Crystal record: MnCdSn2N2P2 (P3m1)

This crystal was modelled from MnSnNSb (P3m1; itself made from GaN by substitution) by replacing Sb by P, then making a 1 + 1 superlattice of Mn and Cd (0001) planes (on the ordered crystal's own axes).

Method
PBEsol: plane-wave DFT (VASP), gave the structure
PET-OMat-S: machine-learned potential, relaxed for itself
LAK: meta-GGA DFT (VASP), at the PBEsol geometry

Computing times, on virtual CPUs of a shared server
Method | k-points | One run
PBEsol (VASP) | 13×13×3 | 3.2 min on 12 CPUs
LAK (VASP) | 13×13×3 | 30 min on 16 CPUs
PET-OMat-S | n/a | under 1 s on 1 CPU
One run is the wall time to compute the 8-atom cell from scratch, at fixed geometry with those k-points, plus any analysis of its bands, orbitals and charges, which differs between methods.

A machine-learned potential finds that this structure, once disturbed, distorts and gains at least 104 meV per atom. The density of states is a broadened average over interpolated bands, and can be 20% or more from the value at the Fermi level itself. The formation energy's elemental references include antiferromagnetic fcc Mn and orthorhombic P. The spins were started parallel, and another order may lie lower.

Structure
The crystal is trigonal (P3m1). Its primitive cell in POSCAR format:
MnCdSn2N2P2
1.0
3.3339 0 0
-1.6669 2.8872 0
0 0 14.77
N Cd Mn Sn P
2 1 1 2 2
Direct
0.3333 0.6667 0.1993
0.3333 0.6667 0.6414
0.3333 0.6667 0.048
0.3333 0.6667 0.5164
0 0 0.2624
0 0 0.7127
0 0 0.4434
0 0 0.9265

Stability
At 0 K, PET-OMat-S finds it unstable against strain. In PBEsol it is unstable against its elements.

Properties
Property | PBEsol | PET-OMat-S | LAK
Formation energy (eV/atom) | 0.215 | 0.237 | n/a
Spin moment per atom (μB) | 0.24 | n/a | 0.34
Volume per atom (Å³) | 17.77 | 19.36 | n/a
Density of states within 0.4 eV of E_F (states/eV per atom) | 0.45 | n/a | 0.38

It has no band gap in PBEsol. Local-orbital vdW-DF2 in the program SIESTA has no result, as it relaxes the crystal to another structure.